Relaxed structures: HfTaV2O6

Hydrostatic pressure was applied to HfTaV2O6. The atoms and the lattice relaxed at each pressure.

HfTaV2O6 (R3), spin-polarized, relaxed in r2SCAN (VASP):
{"group": "R3", "cell": {"a": 5.171, "c": 14.689}, "sites": [["Hf", "3a", 0, 0, 0.9986], ["O", "9b", 0.0254, 0.6784, 0.5682], ["O", "9b", 0.0305, 0.3557, 0.0677], ["Ta", "3a", 0, 0, 0.4964], ["V", "3a", 0, 0, 0.305], ["V", "3a", 0, 0, 0.8067]]}

HfTaV2O6 (R3), spin-polarized, relaxed in PBEsol (VASP):
{"group": "R3", "cell": {"a": 5.031, "c": 14.873}, "sites": [["Hf", "3a", 0, 0, 0.0044], ["O", "9b", 0.0133, 0.6698, 0.7659], ["O", "9b", 0.0222, 0.3505, 0.2659], ["Ta", "3a", 0, 0, 0.5063], ["V", "3a", 0, 0, 0.1892], ["V", "3a", 0, 0, 0.6903]]}

HfTaV2O6 (R3), at 5 GPa, spin-polarized, relaxed in r2SCAN (VASP):
{"group": "R3", "cell": {"a": 5.12, "c": 14.613}, "sites": [["Hf", "3a", 0, 0, 0.0016], ["O", "9b", 0.0042, 0.311, 0.5992], ["O", "9b", 0.0083, 0.6886, 0.0986], ["Ta", "3a", 0, 0, 0.5039], ["V", "3a", 0, 0, 0.1926], ["V", "3a", 0, 0, 0.6944]]}

HfTaV2O6 (R3), at 5 GPa, spin-polarized, relaxed in PBEsol (VASP):
{"group": "R3", "cell": {"a": 4.985, "c": 14.804}, "sites": [["Hf", "3a", 0, 0, 0.9955], ["O", "9b", 0.0062, 0.68, 0.9006], ["O", "9b", 0.008, 0.3194, 0.4006], ["Ta", "3a", 0, 0, 0.4937], ["V", "3a", 0, 0, 0.3103], ["V", "3a", 0, 0, 0.8112]]}

HfTaV2O6 (R3), at 10 GPa, spin-polarized, relaxed in r2SCAN (VASP):
{"group": "R3", "cell": {"a": 5.073, "c": 14.552}, "sites": [["Hf", "3a", 0, 0, 0.0018], ["O", "9b", 0.0008, 0.3111, 0.5994], ["O", "9b", 0.0054, 0.6856, 0.0987], ["Ta", "3a", 0, 0, 0.5042], ["V", "3a", 0, 0, 0.192], ["V", "3a", 0, 0, 0.6937]]}

HfTaV2O6 (R3), at 10 GPa, spin-polarized, relaxed in PBEsol (VASP):
{"group": "R3", "cell": {"a": 4.944, "c": 14.74}, "sites": [["Hf", "3a", 0, 0, 0.0046], ["O", "9b", 0.0134, 0.6757, 0.7662], ["O", "9b", 0.0217, 0.3444, 0.2662], ["Ta", "3a", 0, 0, 0.5064], ["V", "3a", 0, 0, 0.1884], ["V", "3a", 0, 0, 0.6892]]}

HfTaV2O6 (R3), at 15 GPa, spin-polarized, relaxed in r2SCAN (VASP):
{"group": "R3", "cell": {"a": 5.03, "c": 14.501}, "sites": [["Hf", "3a", 0, 0, 0.998], ["O", "9b", 0.0022, 0.3134, 0.4005], ["O", "9b", 0.016, 0.6693, 0.5679], ["Ta", "3a", 0, 0, 0.4956], ["V", "3a", 0, 0, 0.3069], ["V", "3a", 0, 0, 0.8087]]}

HfTaV2O6 (R3), at 15 GPa, spin-polarized, relaxed in PBEsol (VASP):
{"group": "R3", "cell": {"a": 4.907, "c": 14.678}, "sites": [["Hf", "3a", 0, 0, 0.0047], ["O", "9b", 0.0135, 0.6782, 0.7663], ["O", "9b", 0.0214, 0.3417, 0.2663], ["Ta", "3a", 0, 0, 0.5065], ["V", "3a", 0, 0, 0.188], ["V", "3a", 0, 0, 0.6887]]}

HfTaV2O6 (R3), at 20 GPa, spin-polarized, relaxed in r2SCAN (VASP):
{"group": "R3", "cell": {"a": 4.989, "c": 14.46}, "sites": [["Hf", "3a", 0, 0, 0.9978], ["O", "9b", 0.0049, 0.3163, 0.4003], ["O", "9b", 0.0133, 0.6669, 0.5678], ["Ta", "3a", 0, 0, 0.4953], ["V", "3a", 0, 0, 0.3075], ["V", "3a", 0, 0, 0.8093]]}

HfTaV2O6 (R3), at 20 GPa, spin-polarized, relaxed in PBEsol (VASP):
{"group": "R3", "cell": {"a": 4.873, "c": 14.619}, "sites": [["Hf", "3a", 0, 0, 0.9952], ["O", "9b", 0.0061, 0.3545, 0.0669], ["O", "9b", 0.0138, 0.6802, 0.9003], ["Ta", "3a", 0, 0, 0.4935], ["V", "3a", 0, 0, 0.3117], ["V", "3a", 0, 0, 0.8123]]}
